Relaxed structures: CuCd2GaTe4

In CuCd2GaTe4, every Cd atom was replaced by Zn or Hg. Each began in the structure of CuCd2GaTe4, and the atoms and the lattice relaxed within its symmetry.

CuCd2GaTe4 (I-42m), relaxed in r2SCAN (our DFT code):
{"group": "I-42m", "cell": {"a": 6.257, "c": 12.719}, "sites": [["Cd", "4d", 0, 0.5, 0.25], ["Cu", "2a", 0, 0, 0], ["Ga", "2b", 0, 0, 0.5], ["Te", "8i", 0.2464, 0.2464, 0.8875]]}

CuCd2GaTe4 (I-42m), relaxed in r2SCAN+D3(BJ)-ATM (our DFT code):
{"group": "I-42m", "cell": {"a": 6.225, "c": 12.667}, "sites": [["Cd", "4d", 0, 0.5, 0.25], ["Cu", "2a", 0, 0, 0], ["Ga", "2b", 0, 0, 0.5], ["Te", "8i", 0.2462, 0.2462, 0.8875]]}

CuCd2GaTe4 (I-42m), relaxed in LDA (CP2K):
{"group": "I-42m", "cell": {"a": 6.17, "c": 12.538}, "sites": [["Cd", "4d", 0, 0.5, 0.25], ["Cu", "2a", 0, 0, 0], ["Ga", "2b", 0, 0, 0.5], ["Te", "8i", 0.2445, 0.2445, 0.8873]]}

CuZn2GaTe4 (I-42m), relaxed in r2SCAN+D3(BJ)-ATM (our DFT code):
{"group": "I-42m", "cell": {"a": 6.046, "c": 12.058}, "sites": [["Cu", "2a", 0, 0, 0], ["Ga", "2b", 0, 0, 0.5], ["Te", "8i", 0.2452, 0.2452, 0.8772], ["Zn", "4d", 0, 0.5, 0.25]]}

CuZn2GaTe4 (I-42m), relaxed in LDA (CP2K):
{"group": "I-42m", "cell": {"a": 5.995, "c": 11.966}, "sites": [["Cu", "2a", 0, 0, 0], ["Ga", "2b", 0, 0, 0.5], ["Te", "8i", 0.244, 0.244, 0.8769], ["Zn", "4d", 0, 0.5, 0.25]]}

CuHg2GaTe4 (I-42m), relaxed in r2SCAN+D3(BJ)-ATM (our DFT code):
{"group": "I-42m", "cell": {"a": 6.224, "c": 12.702}, "sites": [["Cu", "2a", 0, 0, 0], ["Ga", "2b", 0, 0, 0.5], ["Hg", "4d", 0, 0.5, 0.25], ["Te", "8i", 0.2452, 0.2452, 0.8883]]}

CuHg2GaTe4 (I-42m), relaxed in LDA (CP2K):
{"group": "I-42m", "cell": {"a": 6.177, "c": 12.579}, "sites": [["Cu", "2a", 0, 0, 0], ["Ga", "2b", 0, 0, 0.5], ["Hg", "4d", 0, 0.5, 0.25], ["Te", "8i", 0.2438, 0.2438, 0.888]]}

CuZn2GaTe4 (I-42m), held on the lattice of CuCd2GaTe4, relaxed in r2SCAN (our DFT code):
{"group": "I-42m", "cell": {"a": 6.257, "c": 12.719}, "sites": [["Cu", "2a", 0, 0, 0], ["Ga", "2b", 0, 0, 0.5], ["Te", "8i", 0.2464, 0.2464, 0.8776], ["Zn", "4d", 0, 0.5, 0.25]]}

CuZn2GaTe4 (I-42m), held on the lattice of CuCd2GaTe4, relaxed in PBEsol (our DFT code):
{"group": "I-42m", "cell": {"a": 6.197, "c": 12.615}, "sites": [["Cu", "2a", 0, 0, 0], ["Ga", "2b", 0, 0, 0.5], ["Te", "8i", 0.2438, 0.2438, 0.8776], ["Zn", "4d", 0, 0.5, 0.25]]}

CuZn2GaTe4 (I-42m), held on the lattice of CuCd2GaTe4, relaxed in r2SCAN+D3(BJ)-ATM (our DFT code):
{"group": "I-42m", "cell": {"a": 6.225, "c": 12.667}, "sites": [["Cu", "2a", 0, 0, 0], ["Ga", "2b", 0, 0, 0.5], ["Te", "8i", 0.2462, 0.2462, 0.8775], ["Zn", "4d", 0, 0.5, 0.25]]}

CuZn2GaTe4 (I-42m), held on the lattice of CuCd2GaTe4, relaxed in LDA (CP2K):
{"group": "I-42m", "cell": {"a": 6.17, "c": 12.538}, "sites": [["Cu", "2a", 0, 0, 0], ["Ga", "2b", 0, 0, 0.5], ["Te", "8i", 0.2442, 0.2442, 0.8772], ["Zn", "4d", 0, 0.5, 0.25]]}
